Relaxed structures: CaLa2Ni4Ga2

In CaLa2Ni4Ga2, a fraction x of the La atoms was replaced by Nd. Every composition used one cell of 9 atoms with 2 of these sites, and the atoms and the lattice relaxed.

CaLa2Ni4Ga2 (C2/m), relaxed in PBEsol (VASP):
{"group": "C2/m", "cell": {"a": 10.174, "b": 4.131, "c": 8.119, "beta": 99.34}, "sites": [["Ca", "2a", 0, 0, 0], ["Ga", "4i", 0.181, 0.5, 0.7878], ["La", "4i", 0.12, 0.5, 0.3754], ["Ni", "4i", 0.0883, 0, 0.6354], ["Ni", "4i", 0.2446, 0.5, 0.0873]]}
